Relaxed structures: Sb2OS2

Sheets with different numbers of (001) layers were taken from layered Sb2OS2, stacked as in the bulk. Indices refer to the conventional cell of the ordered crystal (P4/nmm). Each sheet stands free in vacuum, and its atoms and in-plane lattice relaxed.

A sheet of Sb2OS2 (P4/nmm), 1 layer, relaxed in PBE+D3(BJ) (VASP):
10
Lattice="3.8265 0 0 0 3.8265 0 0 0 23.3689" pbc="T T F"
S 0 1.913 6.46
Sb 1.913 0 6.754
S 1.913 0 9.161
Sb 0 1.913 10.446
O 0 0 11.684
O 1.913 1.913 11.684
Sb 1.913 0 12.923
S 0 1.913 14.208
Sb 0 1.913 16.615
S 1.913 0 16.909

A sheet of Sb2OS2 (P4/nmm), 2 layers, relaxed in PBE+D3(BJ) (VASP):
20
Lattice="3.8285 0 0 0 3.8285 0 0 0 36.7431" pbc="T T F"
S 0 1.914 6.431
Sb 1.914 0 6.723
S 1.914 0 9.131
Sb 0 1.914 10.414
O 0 0 11.652
O 1.914 1.914 11.652
Sb 1.914 0 12.889
S 0 1.914 14.179
Sb 0 1.914 16.601
S 1.914 0 16.865
S 0 1.914 19.879
Sb 1.914 0 20.142
S 1.914 0 22.564
Sb 0 1.914 23.854
O 0 0 25.091
O 1.914 1.914 25.091
Sb 1.914 0 26.329
S 0 1.914 27.613
Sb 0 1.914 30.02
S 1.914 0 30.313
